Relaxed structures: Nb3Ir

In Nb3Ir, one Nb atom in 24 was replaced by Sb, Au or Pb. All runs used one cell of 32 atoms, in which the atoms and the lattice relaxed.

Sb substituting for Nb in Nb3Ir (Pm-3n), 1 in 24, relaxed in r2SCAN:
{"group": "I-4m2", "cell": {"a": 10.292, "c": 10.35}, "sites": [["Ir", "8i", 0, 0.2436, 0.8767], ["Ir", "8i", 0, 0.2496, 0.3746], ["Nb", "2a", 0, 0, 0], ["Nb", "2b", 0, 0, 0.5], ["Nb", "2c", 0, 0.5, 0.25], ["Nb", "4e", 0, 0, 0.2506], ["Nb", "4f", 0, 0.5, 0.0091], ["Nb", "16j", 0.1253, 0.2502, 0.6254], ["Nb", "16j", 0.1256, 0.2506, 0.1259], ["Sb", "2d", 0, 0.5, 0.75]]}

Sb substituting for Nb in Nb3Ir (Pm-3n), 1 in 24, relaxed in PBEsol:
{"group": "I-4m2", "cell": {"a": 10.221, "c": 10.272}, "sites": [["Ir", "8i", 0, 0.2435, 0.8766], ["Ir", "8i", 0, 0.2493, 0.3746], ["Nb", "2a", 0, 0, 0], ["Nb", "2b", 0, 0, 0.5], ["Nb", "2c", 0, 0.5, 0.25], ["Nb", "4e", 0, 0, 0.2506], ["Nb", "4f", 0, 0.5, 0.0088], ["Nb", "16j", 0.1253, 0.2502, 0.6254], ["Nb", "16j", 0.1256, 0.2507, 0.1258], ["Sb", "2d", 0, 0.5, 0.75]]}

Sb substituting for Nb in Nb3Ir (Pm-3n), 1 in 24, relaxed in HSE06:
{"group": "I-4m2", "cell": {"a": 10.245, "c": 10.307}, "sites": [["Ir", "8i", 0, 0.2438, 0.8765], ["Ir", "8i", 0, 0.25, 0.3745], ["Nb", "2a", 0, 0, 0], ["Nb", "2b", 0, 0, 0.5], ["Nb", "2c", 0, 0.5, 0.25], ["Nb", "4e", 0, 0, 0.2506], ["Nb", "4f", 0, 0.5, 0.0095], ["Nb", "16j", 0.1253, 0.2502, 0.6253], ["Nb", "16j", 0.1257, 0.2506, 0.126], ["Sb", "2d", 0, 0.5, 0.75]]}

Au substituting for Nb in Nb3Ir (Pm-3n), 1 in 24, relaxed in r2SCAN:
{"group": "I-4m2", "cell": {"a": 10.264, "c": 10.337}, "sites": [["Au", "2d", 0, 0.5, 0.75], ["Ir", "8i", 0, 0.2463, 0.8796], ["Ir", "8i", 0, 0.2498, 0.3757], ["Nb", "2a", 0, 0, 0], ["Nb", "2b", 0, 0, 0.5], ["Nb", "2c", 0, 0.5, 0.25], ["Nb", "4e", 0, 0, 0.2504], ["Nb", "4f", 0, 0.5, 0.0073], ["Nb", "16j", 0.1249, 0.2525, 0.6264], ["Nb", "16j", 0.1259, 0.2505, 0.1271]]}

Au substituting for Nb in Nb3Ir (Pm-3n), 1 in 24, relaxed in PBEsol:
{"group": "I-4m2", "cell": {"a": 10.191, "c": 10.262}, "sites": [["Au", "2d", 0, 0.5, 0.75], ["Ir", "8i", 0, 0.2461, 0.8792], ["Ir", "8i", 0, 0.2496, 0.3756], ["Nb", "2a", 0, 0, 0], ["Nb", "2b", 0, 0, 0.5], ["Nb", "2c", 0, 0.5, 0.25], ["Nb", "4e", 0, 0, 0.2504], ["Nb", "4f", 0, 0.5, 0.0069], ["Nb", "16j", 0.125, 0.2526, 0.6263], ["Nb", "16j", 0.1258, 0.2505, 0.1271]]}

Au substituting for Nb in Nb3Ir (Pm-3n), 1 in 24, relaxed in HSE06:
{"group": "I-4m2", "cell": {"a": 10.218, "c": 10.3}, "sites": [["Au", "2d", 0, 0.5, 0.75], ["Ir", "8i", 0, 0.2466, 0.8798], ["Ir", "8i", 0, 0.2496, 0.3755], ["Nb", "2a", 0, 0, 0], ["Nb", "2b", 0, 0, 0.5], ["Nb", "2c", 0, 0.5, 0.25], ["Nb", "4e", 0, 0, 0.2502], ["Nb", "4f", 0, 0.5, 0.0082], ["Nb", "16j", 0.1248, 0.2524, 0.6267], ["Nb", "16j", 0.1261, 0.2504, 0.127]]}

Pb substituting for Nb in Nb3Ir (Pm-3n), 1 in 24, relaxed in r2SCAN:
{"group": "I-4m2", "cell": {"a": 10.296, "c": 10.385}, "sites": [["Ir", "8i", 0, 0.2429, 0.8787], ["Ir", "8i", 0, 0.2491, 0.3741], ["Nb", "2a", 0, 0, 0], ["Nb", "2b", 0, 0, 0.5], ["Nb", "2c", 0, 0.5, 0.25], ["Nb", "4e", 0, 0, 0.2502], ["Nb", "4f", 0, 0.5, 0.0124], ["Nb", "16j", 0.1253, 0.2498, 0.6249], ["Nb", "16j", 0.1259, 0.2504, 0.1266], ["Pb", "2d", 0, 0.5, 0.75]]}

Pb substituting for Nb in Nb3Ir (Pm-3n), 1 in 24, relaxed in PBEsol:
{"group": "I-4m2", "cell": {"a": 10.225, "c": 10.305}, "sites": [["Ir", "8i", 0, 0.2427, 0.8786], ["Ir", "8i", 0, 0.2489, 0.3743], ["Nb", "2a", 0, 0, 0], ["Nb", "2b", 0, 0, 0.5], ["Nb", "2c", 0, 0.5, 0.25], ["Nb", "4e", 0, 0, 0.2503], ["Nb", "4f", 0, 0.5, 0.012], ["Nb", "16j", 0.1253, 0.2498, 0.625], ["Nb", "16j", 0.1258, 0.2505, 0.1265], ["Pb", "2d", 0, 0.5, 0.75]]}

Pb substituting for Nb in Nb3Ir (Pm-3n), 1 in 24, relaxed in HSE06:
{"group": "I-4m2", "cell": {"a": 10.248, "c": 10.345}, "sites": [["Ir", "8i", 0, 0.2435, 0.8785], ["Ir", "8i", 0, 0.2493, 0.3741], ["Nb", "2a", 0, 0, 0], ["Nb", "2b", 0, 0, 0.5], ["Nb", "2c", 0, 0.5, 0.25], ["Nb", "4e", 0, 0, 0.2501], ["Nb", "4f", 0, 0.5, 0.0128], ["Nb", "16j", 0.1253, 0.2498, 0.6251], ["Nb", "16j", 0.126, 0.2502, 0.1266], ["Pb", "2d", 0, 0.5, 0.75]]}
